Relaxed structures: TaSnSe4

In TaSnSe4, one Sn atom in 4 was replaced by Al or Sb. All runs used one cell of 24 atoms, in which the atoms and the lattice relaxed.

TaSnSe4 (P-3m1), relaxed in PBE+D3(BJ) (GPAW):
{"group": "P-3m1", "cell": {"a": 3.643, "c": 12.127}, "sites": [["Se", "2d", "1/3", "2/3", 0.1305], ["Se", "2d", "1/3", "2/3", 0.6365], ["Sn", "1b", 0, 0, 0.5], ["Ta", "1a", 0, 0, 0]]}

Al substituting for Sn in TaSnSe4 (P-3m1), 1 in 4, relaxed in PBE+D3(BJ) (GPAW):
{"group": "P-3m1", "cell": {"a": 7.205, "c": 12.096}, "sites": [["Al", "1b", 0, 0, 0.5], ["Se", "2d", "1/3", "2/3", 0.1328], ["Se", "2d", "1/3", "2/3", 0.6392], ["Se", "6i", 0.1592, 0.3184, 0.368], ["Se", "6i", 0.1666, 0.3332, 0.8676], ["Sn", "3f", 0, 0.5, 0.5], ["Ta", "1a", 0, 0, 0], ["Ta", "3e", 0, 0.5, 0]]}

Sb substituting for Sn in TaSnSe4 (P-3m1), 1 in 4, relaxed in PBE+D3(BJ) (GPAW):
{"group": "P-3m1", "cell": {"a": 7.289, "c": 12.184}, "sites": [["Sb", "1b", 0, 0, 0.5], ["Se", "2d", "1/3", "2/3", 0.1296], ["Se", "2d", "1/3", "2/3", 0.6355], ["Se", "6i", 0.1667, 0.3333, 0.8701], ["Se", "6i", 0.1693, 0.3386, 0.362], ["Sn", "3f", 0, 0.5, 0.5], ["Ta", "1a", 0, 0, 0], ["Ta", "3e", 0, 0.5, 0]]}
